Crystal record: TiSn3S7Se (Cm)

The starting structure is that of SnS2 (P-3m1), with 1/8 of the S replaced by Se and 1/4 of the Sn replaced by Ti in one ordered arrangement.

How was it computed?
Our DFT code relaxed the cell in r2SCAN+D3(BJ), with our DFT code's soft PAW datasets, plane waves to 500 eV, Gaussian smearing of 0.02 eV. That geometry also served for the hybrid HSE06 (VASP).

Computing times, on virtual CPUs of a shared Intel Xeon (Granite Rapids) server
Method | k-points | One run
r2SCAN+D3(BJ) (our DFT code) | 4×4×5 | 1.7 min on 2 CPUs
r2SCAN+D3(BJ) (VASP) | 4×4×5 | not given
r2SCAN+rVV10 (VASP) | 4×4×5 | not given
HSE06 (VASP) | 2×2×3 | not given
One run is the wall time to compute the 12-atom cell from scratch, at fixed geometry with those k-points, plus any analysis of its bands, orbitals and charges, which differs between methods.

The formation energy's elemental references include the S8 molecule.

Where are the atoms?
{"space_group": "Cm (No. 8)", "abc_angstrom": [12.614, 7.27, 5.94], "angles": [90, 90.15, 90], "sites": [["S", "4b", 0.4218, 0.264, 0.2368], ["S", "4b", 0.0815, 0.2436, 0.7587], ["S", "2a", 0.3345, 0, 0.7553], ["S", "2a", 0.6674, 0, 0.2455], ["S", "2a", 0.8344, 0, 0.7551], ["Ti", "2a", 0.9967, 0, 0.963], ["Se", "2a", 0.158, 0, 0.2643], ["Sn", "4b", 0.2518, 0.2472, 0.0087], ["Sn", "2a", 0.4987, 0, 0.0085]]}

What does the calculation predict?
Property | Method and value
Band gap (eV) | r2SCAN+D3(BJ) gives 0.68, HSE06 gives 1.21
Formation energy (eV/atom) | r2SCAN+D3(BJ) gives −0.766
Volume per atom (Å³) | r2SCAN+D3(BJ) gives 22.70
Harmonic-mean electron mass (m_e) | r2SCAN+D3(BJ) gives 0.773

In r2SCAN+D3(BJ) the gap is direct; the valence edge is mainly S p; the conduction edge is mainly Ti d, S p and Sn s. Local-orbital PBEsol in the program SIESTA disagrees on the band gap, giving 0.33 eV. LDA in the program GPAW disagrees on the band gap, giving 0.34 eV.

What is known of its stability?
At 0 K, the machine-learned potential PET-OMat-S+D3(BJ) finds no imaginary vibration in a supercell of 24 atoms.